Magnetic moments of TmVB2 (P63/mmc)

The starting structure is that of ScCrC2 (Pmmn), with Sc replaced by Tm, Cr replaced by V, and C replaced by B.

VASP relaxed the atoms and the lattice in PBE, with PBE PAW potentials (B, V_pv, Tm_3), a 520 eV cutoff, Gaussian smearing of 0.1 eV and 8×3×5 k-points along the computed cell's own vectors. The spins are collinear and spin–orbit coupling is left out, so no moment has an orbital part. An atom's moment is the part within a sphere round it, so the atoms' moments needn't add up to the cell's.

Computing times, on virtual CPUs of a shared Intel Xeon server
Method | k-points | Work | Runs | Total CPU time
PBE (VASP) | 8×3×5 | 1 cell of 16 atoms, relaxed | 5 | 82 min
A total includes any relaxation, mostly from another method's geometry, and further runs for band edges, spin states, other properties or references, whose cells and meshes can differ.

The 4f electrons of Tm are frozen in the core, as in Tm³⁺, so no computed moment includes theirs. By Hund's rules the free ion has 7 μB, from spin and orbit together, and a crystal's field can lower that. The PBE formation energy is against the pure elements, each relaxed by the same method, and has no fitted corrections. In a test on known compounds, such values lay typically 0.05 eV per atom from measured enthalpies, and over 0.18 in one case of ten. It doesn't show whether the crystal is stable against other compounds.

Property | Method and value
Net spin moment of the 16-atom cell, without the 4f electrons of Tm | PBE gives 0.00 μB
Formation energy | PBE gives −0.313 eV/atom
Volume | PBE gives 13.63 Å³ per atom

In PBE the state given has no atom with a moment of 0.1 μB or more, and no gap or one of under 0.1 eV. Its spins started with sizes of 2.5 μB on V. The crystal was first relaxed from a start with parallel spins, and two other patterns of signs were then tried at that geometry. Both ended with much the same moments as the first. An order that wasn't tried may lie lower. The relaxation kept the symmetry of the atoms and their starting spins. Any distortions of under 0.02 Å were then averaged out. The crystal started in the space group Pmmn and ended in P63/mmc.

The crystal is hexagonal, P63/mmc (No. 194), with a = 3.503 Å, c = 10.259 Å. These and the sites are of the conventional cell, and the computed one has 16 atoms.

Element | Site | Position | Spin moment in PBE, without the 4f electrons of Tm (μB)
B | 4f | 2/3, 1/3, 0.1661 | 0.00
V | 2c | 1/3, 2/3, 1/4 | 0.00
Tm | 2a | 0, 0, 0 | 0.00